Relaxed structures: Si5GeN8

Biaxial strain was applied to Si5GeN8 in the (001) plane. Positive strain is tensile. Indices refer to the conventional cell of the ordered crystal (Pm). On the hexagonal axes of the simpler crystal in which Ge and Si aren't told apart, (001) is of the type {10-10}. The atoms and the rest of the lattice relaxed, so that the only stress is the imposed one.

Si5GeN8 (Pm), +1% biaxial strain in the (001) plane, relaxed in PBE (VASP):
{"group": "Pm", "cell": {"a": 7.719, "b": 2.985, "c": 7.732, "beta": 119.41}, "sites": [["Ge", "1a", 0.405, 0, 0.2305], ["N", "1a", 0.0325, 0, 0.335], ["N", "1a", 0.2936, 0, 0.9567], ["N", "1a", 0.6683, 0, 0.6998], ["N", "1a", 0.6776, 0, 0.3365], ["N", "1b", 0.3221, 0.5, 0.3029], ["N", "1b", 0.3338, 0.5, 0.6672], ["N", "1b", 0.706, 0.5, 0.0312], ["N", "1b", 0.9671, 0.5, 0.6702], ["Si", "1a", 0.7743, 0, 0.1747], ["Si", "1a", 0.8262, 0, 0.595], ["Si", "1b", 0.1728, 0.5, 0.4112], ["Si", "1b", 0.2268, 0.5, 0.8202], ["Si", "1b", 0.5937, 0.5, 0.7689]]}

Si5GeN8 (Pm), +2% biaxial strain in the (001) plane, relaxed in PBE (VASP):
{"group": "Pm", "cell": {"a": 7.697, "b": 3.014, "c": 7.71, "beta": 118.56}, "sites": [["Ge", "1a", 0.406, 0, 0.2303], ["N", "1a", 0.0347, 0, 0.3356], ["N", "1a", 0.289, 0, 0.9561], ["N", "1a", 0.6665, 0, 0.6993], ["N", "1a", 0.6784, 0, 0.3358], ["N", "1b", 0.3251, 0.5, 0.3044], ["N", "1b", 0.3331, 0.5, 0.668], ["N", "1b", 0.7089, 0.5, 0.0316], ["N", "1b", 0.965, 0.5, 0.6686], ["Si", "1a", 0.7777, 0, 0.1744], ["Si", "1a", 0.8251, 0, 0.5934], ["Si", "1b", 0.1741, 0.5, 0.4128], ["Si", "1b", 0.2234, 0.5, 0.8205], ["Si", "1b", 0.593, 0.5, 0.7692]]}

Si5GeN8 (Pm), +3% biaxial strain in the (001) plane, other dimensions held, relaxed in PBE (VASP):
{"group": "Pm", "cell": {"a": 7.799, "b": 3.044, "c": 7.813, "beta": 118.79}, "sites": [["Ge", "1a", 0.4053, 0, 0.2282], ["N", "1a", 0.0358, 0, 0.3355], ["N", "1a", 0.2887, 0, 0.954], ["N", "1a", 0.6672, 0, 0.7015], ["N", "1a", 0.6783, 0, 0.3365], ["N", "1b", 0.3247, 0.5, 0.3025], ["N", "1b", 0.3332, 0.5, 0.6673], ["N", "1b", 0.7089, 0.5, 0.0335], ["N", "1b", 0.964, 0.5, 0.6686], ["Si", "1a", 0.7784, 0, 0.1768], ["Si", "1a", 0.8238, 0, 0.5942], ["Si", "1b", 0.1757, 0.5, 0.4119], ["Si", "1b", 0.2226, 0.5, 0.8182], ["Si", "1b", 0.5936, 0.5, 0.7713]]}
